Relaxed structures: CrRuCuIn

Films of CrRuCuIn with (110) faces were cut to different thicknesses. Each has the bulk's composition, and bare surfaces. The in-plane lattice was held at the bulk's, and all atoms relaxed.

CrRuCuIn (P4mm), spin-polarized, not the ground state, relaxed in PBEsol (VASP):
{"group": "P4mm", "cell": {"a": 3.205, "c": 5.734}, "sites": [["Cr", "1a", 0, 0, 0.5405], ["Cu", "1b", 0.5, 0.5, 0.7437], ["In", "1b", 0.5, 0.5, 0.242], ["Ru", "1a", 0, 0, 0.9739]]}

The (110) surface of CrRuCuIn (P4mm), 4.5 Å film, spin-polarized, not the ground state, relaxed in PBEsol (VASP) (doubtful):
8
Lattice="5.7342 0 0 0 4.5319 0 0 0 15.266" pbc="T T F"
Cu 1.518 0 6.108
In 4.316 0 6.153
Cr 2.509 2.266 6.824
Ru 0.258 2.266 6.934
Ru 0.258 0 8.332
Cr 2.509 0 8.442
In 4.316 2.266 9.113
Cu 1.518 2.266 9.158

The (110) surface of CrRuCuIn (P4mm), 6.8 Å film, spin-polarized, not the ground state, relaxed in PBEsol (VASP) (doubtful):
12
Lattice="5.7342 0 0 0 4.5319 0 0 0 17.5319" pbc="T T F"
In 4.388 0 6.256
Cr 2.577 2.266 6.42
Cu 1.452 0 6.543
Ru 0.215 2.266 6.72
Ru 0.097 0 8.766
Cr 2.662 0 8.766
Cu 1.545 2.266 8.766
In 4.235 2.266 8.766
Ru 0.215 2.266 10.812
Cu 1.452 0 10.989
Cr 2.577 2.266 11.112
In 4.388 0 11.276

The (110) surface of CrRuCuIn (P4mm), 9.1 Å film, spin-polarized, not the ground state, relaxed in PBEsol (VASP) (doubtful):
16
Lattice="5.7342 0 0 0 4.5319 0 0 0 19.7979" pbc="T T F"
In 4.375 0 6.041
Cu 1.44 0 6.058
Cr 2.545 2.266 6.842
Ru 0.293 2.266 6.925
Ru 0.182 0 8.335
Cr 2.592 0 8.252
In 4.298 2.266 9.019
Cu 1.478 2.266 9.224
Cu 1.478 0 10.574
In 4.298 0 10.779
Ru 0.182 2.266 11.463
Cr 2.592 2.266 11.546
Ru 0.293 0 12.872
Cr 2.545 0 12.956
Cu 1.44 2.266 13.74
In 4.375 2.266 13.757
